Relaxed structures: MnCoFe6Pt2Ni6

In MnCoFe6Pt2Ni6, every Mn atom was replaced by V, Cr or Pd. Each began in the structure of MnCoFe6Pt2Ni6, and the atoms and the lattice relaxed within its symmetry.

VCoFe6Pt2Ni6 (Cm), spin-polarized, relaxed in r2SCAN (doubtful):
{"group": "Cm", "cell": {"a": 10.25, "b": 5.135, "c": 8.87, "beta": 125.01}, "sites": [["Co", "2a", 0.4972, 0.5, 0.0006], ["Fe", "2a", 0.004, 0.5, 0.9998], ["Fe", "2a", 0.0049, 0, 0.5007], ["Fe", "4b", 0.4996, 0.2457, 0.7531], ["Fe", "4b", 0.4997, 0.2595, 0.2452], ["Ni", "2a", 0.2465, 0, 0.4991], ["Ni", "2a", 0.2486, 0.5, 0.997], ["Ni", "4b", 0.2485, 0.2493, 0.2485], ["Ni", "4b", 0.252, 0.2511, 0.753], ["Pt", "2a", 0.2507, 0, 0.0018], ["Pt", "2a", 0.2512, 0.5, 0.5005], ["V", "2a", 0.4974, 0, 0.501]]}

CrCoFe6Pt2Ni6 (Cm), spin-polarized, relaxed in r2SCAN (doubtful):
{"group": "Cm", "cell": {"a": 10.276, "b": 5.25, "c": 8.784, "beta": 125.17}, "sites": [["Co", "2a", 0.4971, 0.5, 0.0005], ["Cr", "2a", 0.4969, 0.5, 0.5015], ["Fe", "2a", 0.0028, 0.5, 0.9985], ["Fe", "2a", 0.0039, 0.5, 0.4983], ["Fe", "4b", 0.2367, 0.2537, 0.2395], ["Fe", "4b", 0.2622, 0.2631, 0.7597], ["Ni", "2a", 0.2453, 0.5, 0.4955], ["Ni", "2a", 0.2537, 0.5, 0.0058], ["Ni", "4b", 0.0045, 0.2508, 0.7527], ["Ni", "4b", 0.4959, 0.2523, 0.2484], ["Pt", "2a", 0.2486, 0, 0.9961], ["Pt", "2a", 0.2534, 0, 0.5034]]}

CoPdFe6Pt2Ni6 (Cm), spin-polarized, relaxed in r2SCAN:
{"group": "Cm", "cell": {"a": 10.334, "b": 5.191, "c": 8.876, "beta": 125.49}, "sites": [["Co", "2a", 0.4969, 0.5, 0.0004], ["Fe", "2a", 0.0034, 0.5, 0.0006], ["Fe", "2a", 0.005, 0, 0.5017], ["Fe", "4b", 0.0007, 0.2397, 0.2443], ["Fe", "4b", 0.4999, 0.2465, 0.7581], ["Ni", "2a", 0.2453, 0, 0.4994], ["Ni", "2a", 0.2506, 0.5, 0.9971], ["Ni", "4b", 0.2449, 0.2491, 0.2442], ["Ni", "4b", 0.2536, 0.2537, 0.7532], ["Pd", "2a", 0.4949, 0, 0.4998], ["Pt", "2a", 0.251, 0, 0.0014], ["Pt", "2a", 0.2547, 0.5, 0.5]]}
